Relaxed structures: ScInN2

In ScInN2, a fraction x of the In atoms was replaced by Ga. Every composition used one cell of 12 atoms with 3 of these sites, and the atoms and the lattice relaxed.

ScGaN2 (P3m1), relaxed in PBEsol:
{"group": "P3m1", "cell": {"a": 3.328, "c": 15.937}, "sites": [["Ga", "1a", 0, 0, 0.16], ["Ga", "1a", 0, 0, 0.8426], ["Ga", "1c", "2/3", "1/3", 0.0011], ["N", "1a", 0, 0, 0.2818], ["N", "1a", 0, 0, 0.6293], ["N", "1a", 0, 0, 0.9659], ["N", "1c", "2/3", "1/3", 0.1246], ["N", "1c", "2/3", "1/3", 0.4545], ["N", "1c", "2/3", "1/3", 0.8063], ["Sc", "1a", 0, 0, 0.4978], ["Sc", "1c", "2/3", "1/3", 0.3229], ["Sc", "1c", "2/3", "1/3", 0.6732]]}
